Relaxed structures: SnGe4Si7

In SnGe4Si7, one Ge atom in 8 (site 1 of 4) was replaced by As or Sb. All runs used one cell of 24 atoms, in which the atoms and the lattice relaxed.

SnGe4Si7 (P1), relaxed in r2SCAN:
24
Lattice="7.9165 0.0001 -0.0009 -3.9582 6.8797 -0.0024 -1.9803 -3.4397 9.6989" pbc="T T T"
Si 1.979 1.181 1.624
Si 5.937 1.181 1.624
Si 0 4.544 1.586
Si 3.958 4.544 1.586
Ge 0 -0.026 2.386
Ge 3.958 -0.026 2.385
Si -1.979 3.454 2.353
Si 1.979 3.454 2.352
Ge -1.978 3.569 4.726
Ge 1.98 3.569 4.726
Si 0 -0.116 4.809
Si 3.958 -0.116 4.808
Si 1.978 -1.129 5.63
Si 5.937 -1.129 5.63
Sn 0.001 2.275 5.666
Sn 3.959 2.275 5.665
Ge -1.981 -1.151 8.08
Ge 1.977 -1.151 8.079
Ge -3.96 2.304 8.262
Ge -0.002 2.304 8.262
Si -0.002 -2.267 8.953
Si 3.956 -2.267 8.952
Si -1.981 1.122 8.952
Si 1.977 1.122 8.952

SnGe4Si7 (P1), relaxed in PBE:
24
Lattice="7.9829 0.0001 -0.001 -3.9913 6.9397 -0.003 -1.997 -3.4705 9.7794" pbc="T T T"
Si 1.996 1.196 1.636
Si 5.987 1.196 1.635
Si 0 4.579 1.597
Si 3.991 4.579 1.597
Ge 0 -0.027 2.405
Ge 3.992 -0.027 2.404
Si -1.995 3.484 2.363
Si 1.996 3.484 2.362
Ge -1.994 3.602 4.759
Ge 1.997 3.602 4.758
Si 0 -0.119 4.851
Si 3.991 -0.119 4.851
Si 1.995 -1.136 5.674
Si 5.986 -1.136 5.673
Sn 0.001 2.292 5.712
Sn 3.993 2.292 5.712
Ge -1.998 -1.161 8.148
Ge 1.993 -1.161 8.147
Ge -3.994 2.324 8.338
Ge -0.003 2.324 8.337
Si -0.002 -2.286 9.033
Si 3.989 -2.286 9.032
Si -1.999 1.129 9.032
Si 1.993 1.13 9.032

As substituting for Ge (site 1 of 4) in SnGe4Si7 (P1), 1 in 8, relaxed in r2SCAN:
24
Lattice="7.8886 -0.0239 -0.0195 -3.9651 6.899 0.0144 -1.9857 -3.4268 9.6925" pbc="T T T"
Si 1.964 1.184 1.624
Si 5.909 1.172 1.604
Si -0.018 4.548 1.597
Si 3.933 4.535 1.593
Si 1.955 3.448 2.318
Si -1.988 3.454 2.335
Ge -0.012 -0.023 2.363
Ge 3.936 -0.035 2.354
Ge -1.994 3.619 4.701
As 1.961 3.569 4.725
Si 0.002 -0.128 4.773
Si 3.918 -0.143 4.766
Si 1.957 -1.12 5.635
Si 5.905 -1.103 5.614
Sn -0.079 2.245 5.682
Sn 3.987 2.225 5.69
Ge -1.989 -1.133 8.081
Ge 1.956 -1.143 8.072
Ge -3.981 2.34 8.308
Ge -0.015 2.329 8.277
Si 3.925 -2.259 8.938
Si -0.016 -2.239 8.953
Si -1.992 1.138 8.95
Si 1.937 1.113 8.954

As substituting for Ge (site 1 of 4) in SnGe4Si7 (P1), 1 in 8, relaxed in PBE:
24
Lattice="7.9663 -0.0185 -0.0152 -3.9992 6.9547 0.0001 -2.0022 -3.4745 9.7905" pbc="T T T"
Si 1.984 1.195 1.635
Si 5.968 1.19 1.617
Si -0.016 4.577 1.599
Si 3.975 4.57 1.602
Si -2.004 3.481 2.335
Si 1.977 3.474 2.325
Ge -0.011 -0.024 2.385
Ge 3.976 -0.035 2.375
Ge -2.007 3.643 4.726
Si 3.959 -0.156 4.813
Si 0.004 -0.141 4.821
As 1.986 3.582 4.76
Si 1.98 -1.131 5.686
Si 5.964 -1.119 5.669
Sn 4.04 2.232 5.747
Sn -0.081 2.254 5.743
Ge -2.005 -1.162 8.159
Ge 1.979 -1.166 8.153
Ge -4.014 2.339 8.395
Ge -0.01 2.337 8.369
Si 3.968 -2.28 9.038
Si -2.005 1.126 9.036
Si 1.962 1.108 9.048
Si -0.013 -2.269 9.052

Sb substituting for Ge (site 1 of 4) in SnGe4Si7 (P1), 1 in 8, relaxed in r2SCAN:
24
Lattice="7.9344 -0.0211 -0.0188 -3.9856 6.9428 0.0217 -1.9975 -3.4392 9.768" pbc="T T T"
Si 1.977 1.166 1.602
Si 5.944 1.186 1.62
Si -0.032 4.587 1.612
Si 3.976 4.573 1.577
Si 1.971 3.458 2.194
Ge -0.015 -0.023 2.385
Ge 3.963 -0.03 2.382
Si -1.999 3.473 2.364
Ge -1.999 3.65 4.743
Si 0.003 -0.117 4.816
Si 3.939 -0.133 4.808
Sb 1.97 3.583 4.756
Si 1.97 -1.123 5.68
Si 5.938 -1.01 5.713
Sn -0.157 2.218 5.791
Sn 4.092 2.201 5.772
Ge 1.968 -1.137 8.135
Ge -2.001 -1.107 8.18
Ge -3.993 2.362 8.373
Ge -0.026 2.354 8.385
Si -0.016 -2.253 9.006
Si 3.946 -2.255 9.016
Si 1.96 1.138 9.011
Si -2.015 1.165 9.055

Sb substituting for Ge (site 1 of 4) in SnGe4Si7 (P1), 1 in 8, relaxed in PBE:
24
Lattice="8.0274 -0.009 -0.0088 -4.0215 6.9966 0.0066 -2.0138 -3.4864 9.8615" pbc="T T T"
Si 2.004 1.179 1.617
Si 6.017 1.207 1.635
Si -0.025 4.617 1.618
Si 4.028 4.611 1.589
Si 2.003 3.489 2.206
Ge -0.01 -0.023 2.403
Ge 4.015 -0.025 2.404
Si -2.014 3.5 2.357
Sb 2.003 3.594 4.796
Ge -2.01 3.675 4.762
Si 0.007 -0.13 4.863
Si 3.994 -0.138 4.859
Si 2 -1.129 5.729
Si 6.014 -1.023 5.769
Sn 4.164 2.219 5.835
Sn -0.159 2.227 5.851
Ge 1.999 -1.157 8.215
Ge -2.017 -1.134 8.257
Ge -4.027 2.363 8.461
Ge -0.013 2.362 8.478
Si -0.007 -2.277 9.102
Si 4.001 -2.271 9.114
Si 1.997 1.136 9.103
Si -2.024 1.157 9.14
